Relaxed structures: InAl5Sb6

In InAl5Sb6, one Al atom in 10 (site 3 of 5) was replaced by Zn, Ge or Sn. All runs used one cell of 24 atoms, in which the atoms and the lattice relaxed.

InAl5Sb6 (Pm), relaxed in PBEsol (VASP):
{"group": "Pm", "cell": {"a": 7.626, "b": 4.404, "c": 10.77, "beta": 90.0}, "sites": [["Al", "1a", 0.3351, 0, 0.3332], ["Al", "1a", 0.6643, 0, 0.6675], ["Al", "1b", 0.1694, 0.5, 0.6619], ["Al", "1b", 0.4996, 0.5, 0.9999], ["Al", "1b", 0.8312, 0.5, 0.3389], ["In", "1a", 0.0006, 0, 0.9989], ["Sb", "1a", 0.0007, 0, 0.7386], ["Sb", "1a", 0.3449, 0, 0.0857], ["Sb", "1a", 0.6649, 0, 0.4197], ["Sb", "1b", 0.1681, 0.5, 0.4131], ["Sb", "1b", 0.4996, 0.5, 0.7508], ["Sb", "1b", 0.8217, 0.5, 0.0917]]}

InAl5Sb6 (Pm), relaxed in LAK (VASP):
{"group": "Pm", "cell": {"a": 7.764, "b": 4.479, "c": 10.969, "beta": 90.05}, "sites": [["Al", "1a", 0.3356, 0, 0.3332], ["Al", "1a", 0.6646, 0, 0.6672], ["Al", "1b", 0.1693, 0.5, 0.6612], ["Al", "1b", 0.4997, 0.5, 0.0002], ["Al", "1b", 0.8308, 0.5, 0.3388], ["In", "1a", 0.0003, 0, 0.9993], ["Sb", "1a", 0.0008, 0, 0.7377], ["Sb", "1a", 0.346, 0, 0.0862], ["Sb", "1a", 0.6649, 0, 0.4201], ["Sb", "1b", 0.1682, 0.5, 0.4129], ["Sb", "1b", 0.4997, 0.5, 0.7509], ["Sb", "1b", 0.8201, 0.5, 0.0924]]}

Zn substituting for Al (site 3 of 5) in InAl5Sb6 (Pm), 1 in 10, relaxed in PBEsol (VASP):
24
Lattice="-7.5843 -4.3802 0.0023 7.5843 -4.3802 -0.0023 -0.0031 4.3802 10.813" pbc="T T T"
Al 3.797 -2.19 0.023
In -0.003 -4.392 0.063
Al -3.793 -2.19 0.055
In -0.003 0.011 0.063
Sb -3.746 -2.19 2.71
Sb 3.795 -2.19 2.7
Sb -0.03 -4.332 2.839
Sb -0.03 -0.048 2.839
Al -5.049 -4.356 3.579
Al 2.536 -4.404 3.577
Al 6.331 -2.19 3.633
Zn -1.297 -2.19 3.684
Sb 2.545 -4.377 6.253
Sb -1.282 -2.19 6.295
Sb 6.3 -2.19 6.321
Sb 2.545 -0.003 6.253
Al -6.306 -2.19 7.141
Al 1.257 -2.19 7.135
Al -2.53 -4.362 7.212
Al -2.53 -0.018 7.212
Sb 1.358 -2.19 9.795
Sb 1.343 2.19 9.806
Sb -2.621 0.007 9.877
Sb 4.963 -0.007 9.875

Zn substituting for Al (site 3 of 5) in InAl5Sb6 (Pm), 1 in 10, relaxed in LAK (VASP):
24
Lattice="-7.7498 -4.4563 0.0069 7.7498 -4.4563 -0.0069 -0.0098 4.4563 11.0099" pbc="T T T"
Al -3.884 -2.228 0.038
Al 3.877 -2.228 0.014
In -0.008 -4.469 0.062
In -0.008 0.012 0.062
Sb -3.855 -2.228 2.742
Sb 3.876 -2.228 2.747
Sb -0.013 -4.435 2.898
Sb -0.013 -0.021 2.898
Al 2.593 -4.479 3.65
Al -5.156 -4.434 3.656
Zn -1.333 -2.228 3.73
Al 6.454 -2.228 3.715
Sb 2.6 -4.455 6.37
Sb -1.311 -2.228 6.423
Sb 6.437 -2.228 6.448
Sb 2.6 -0.001 6.37
Al -2.593 -4.437 7.347
Al -6.446 -2.228 7.277
Al 1.281 -2.228 7.259
Al -2.593 -0.02 7.347
Sb 1.393 -2.228 9.958
Sb 1.382 2.228 9.981
Sb -2.693 0.006 10.059
Sb 5.057 -0.006 10.052

Ge substituting for Al (site 3 of 5) in InAl5Sb6 (Pm), 1 in 10, spin-polarized, relaxed in PBEsol (VASP):
24
Lattice="-7.6613 -4.4075 -0.0044 7.6613 -4.4075 0.0044 0.0062 4.4075 10.7685" pbc="T T T"
Al -3.821 -6.611 -0.001
In -0.007 -4.402 0.014
In -0.007 -0.005 0.014
Sb -3.935 -2.204 2.653
Sb 3.86 -2.204 2.689
Sb 0.029 -4.424 2.819
Sb 0.029 0.016 2.819
Al 2.581 -4.387 3.594
Ge -1.349 -2.204 3.608
Al 2.581 -0.02 3.594
Al 6.38 -2.204 3.656
Sb 2.584 -4.409 6.258
Sb -1.274 -2.204 6.333
Sb 6.393 -2.204 6.333
Sb 2.584 0.001 6.258
Al -6.354 -2.204 7.121
Al 1.303 -2.204 7.103
Al -2.556 0.003 7.179
Al 5.105 -0.003 7.183
Sb 1.348 -2.204 9.767
Sb -2.634 0.004 9.849
Sb 1.381 2.204 9.79
Sb 5.027 -0.004 9.854
Al 3.81 -2.204 10.752

Ge substituting for Al (site 3 of 5) in InAl5Sb6 (Pm), 1 in 10, spin-polarized, relaxed in LAK (VASP):
24
Lattice="-7.7971 -4.4902 -0.0038 7.7971 -4.4902 0.0038 0.0054 4.4902 10.9867" pbc="T T T"
In -0.002 -4.491 0.006
In -0.002 0.001 0.006
Sb -3.988 -2.245 2.704
Sb 3.909 -2.245 2.738
Sb 0.029 -4.53 2.877
Sb 0.029 0.04 2.877
Al -5.174 -4.497 3.659
Al 2.623 -4.484 3.663
Ge -1.344 -2.245 3.706
Al 6.478 -2.245 3.733
Sb 2.625 -4.494 6.374
Sb 2.625 0.003 6.374
Sb -1.297 -2.245 6.496
Sb 6.497 -2.245 6.458
Al -6.469 -2.245 7.264
Al 1.335 -2.245 7.253
Al -2.611 0.005 7.331
Al 5.187 -0.005 7.335
Sb 1.397 -2.245 9.954
Sb -2.692 0.004 10.047
Sb 1.41 2.245 9.977
Sb 5.105 -0.004 10.051
Al -3.89 -2.245 10.98
Al 3.884 -2.245 10.973

Sn substituting for Al (site 3 of 5) in InAl5Sb6 (Pm), 1 in 10, relaxed in PBEsol (VASP):
24
Lattice="-7.7021 -4.4397 -0.0079 7.7021 -4.4397 0.0079 0.0112 4.4397 10.8295" pbc="T T T"
Al 3.851 -2.22 0.006
Sb -4.013 -2.22 2.632
Sb 3.864 -2.22 2.705
Sb 0.073 -4.568 2.775
Sb 0.073 0.128 2.775
Al 2.601 -4.419 3.624
Sn -1.315 -2.22 3.64
Al 2.601 -0.021 3.624
Al 6.381 -2.22 3.703
Sb 2.597 -4.45 6.294
Sb 2.597 0.01 6.294
Sb 6.424 -2.22 6.388
Sb -1.275 -2.22 6.505
Al 1.344 -2.22 7.144
Al -6.389 -2.22 7.158
Al -2.585 0.02 7.246
Al 5.117 -0.02 7.253
Sb 1.383 -2.22 9.803
Sb 1.395 2.22 9.844
Sb -2.657 0.002 9.921
Sb 5.045 -0.002 9.929
In 0.007 -4.433 10.79
Al 3.837 -2.22 10.802
In 0.007 -0.007 10.79

Sn substituting for Al (site 3 of 5) in InAl5Sb6 (Pm), 1 in 10, relaxed in LAK (VASP):
24
Lattice="-7.8485 -4.512 -0.0077 7.8485 -4.512 0.0077 0.0109 4.512 11.0703" pbc="T T T"
Al 3.92 -2.256 0.004
Sb -4.113 -2.256 2.68
Sb 0.081 -4.634 2.842
Sb 3.94 -2.256 2.762
Sb 0.081 0.122 2.842
Al 2.644 -4.498 3.701
Sn -1.359 -2.256 3.741
Al 2.644 -0.014 3.701
Al 6.52 -2.256 3.775
Sb 2.651 -4.52 6.423
Sb 2.651 0.008 6.423
Sb 6.547 -2.256 6.517
Sb -1.296 -2.256 6.681
Al -6.506 -2.256 7.319
Al 1.37 -2.256 7.312
Al -2.633 0.02 7.417
Al 5.215 -0.02 7.425
Sb 1.426 -2.256 10.002
Sb 1.428 2.256 10.05
Sb -2.717 0.009 10.139
Sb 5.132 -0.009 10.147
In 0.011 -4.499 11.03
Al 3.898 -2.256 11.05
In 0.011 -0.013 11.03
